Relaxed structures: AgCuAl2

The amount of Ge in strained AgCuAl2 was varied, by putting it in place of one Al atom (next to 2 Ag, 6 Al and 4 Cu) in cells of 32, 16 and 8 atoms. In each cell the atoms and the lattice normal to the strained plane relaxed.

AgCuAl2 (P2/m), under +2.4% of biaxial strain in the (001) plane (on the ordered crystal's own axes), relaxed in PBE:
{"group": "P2/m", "cell": {"a": 4.741, "b": 2.969, "c": 4.84, "beta": 112.48}, "sites": [["Ag", "1g", 0.5, 0, 0.5], ["Al", "1a", 0, 0, 0], ["Al", "1f", 0, 0.5, 0.5], ["Cu", "1e", 0.5, 0.5, 0]]}

Ge substituting for Al (next to 2 Ag, 6 Al and 4 Cu) in AgCuAl2 (P2/m), under +2.4% of biaxial strain in the (001) plane (on the ordered crystal's own axes), 6.25% Ge, relaxed in PBE:
{"group": "C2/m", "cell": {"a": 10.678, "b": 11.875, "c": 7.962, "beta": 91.34}, "sites": [["Ag", "2c", 0, 0, 0.5], ["Ag", "2d", 0, 0.5, 0.5], ["Ag", "4e", 0.25, 0.25, 0], ["Ag", "4h", 0, 0.2514, 0.5], ["Ag", "4i", 0.2471, 0.5, 0.9966], ["Al", "2b", 0, 0.5, 0], ["Al", "4f", 0.25, 0.25, 0.5], ["Al", "4g", 0, 0.2524, 0], ["Al", "4i", 0.2498, 0, 0.5019], ["Al", "8j", 0.1241, 0.1261, 0.7495], ["Al", "8j", 0.1243, 0.3744, 0.7483], ["Cu", "8j", 0.1259, 0.3759, 0.2497], ["Cu", "8j", 0.1287, 0.13, 0.2564], ["Ge", "2a", 0, 0, 0]]}

Ge substituting for Al (next to 2 Ag, 6 Al and 4 Cu) in AgCuAl2 (P2/m), under +2.4% of biaxial strain in the (001) plane (on the ordered crystal's own axes), 12.5% Ge, relaxed in PBE:
{"group": "C2/m", "cell": {"a": 10.675, "b": 5.938, "c": 7.992, "beta": 91.65}, "sites": [["Ag", "2c", 0, 0, 0.5], ["Ag", "2d", 0, 0.5, 0.5], ["Ag", "4i", 0.246, 0.5, 0.9966], ["Al", "2b", 0, 0.5, 0], ["Al", "4i", 0.2491, 0, 0.4983], ["Al", "8j", 0.1237, 0.2505, 0.7477], ["Cu", "8j", 0.1291, 0.2589, 0.2561], ["Ge", "2a", 0, 0, 0]]}

Ge substituting for Al (next to 2 Ag, 6 Al and 4 Cu) in AgCuAl2 (P2/m), under +2.4% of biaxial strain in the (001) plane (on the ordered crystal's own axes), 25% Ge, relaxed in PBE:
8
Lattice="-2.9132 0 -4.5229 4.7408 2.9688 -0.022 4.7408 -2.9688 -0.022" pbc="T T T"
Al 0.914 -1.484 -2.272
Ag -1.457 0 -2.261
Ag 3.284 0 -2.283
Al 0.914 1.484 -2.272
Cu 2.37 -1.484 -0.011
Ge 0 0 0
Al 4.741 0 -0.022
Cu 2.37 1.484 -0.011
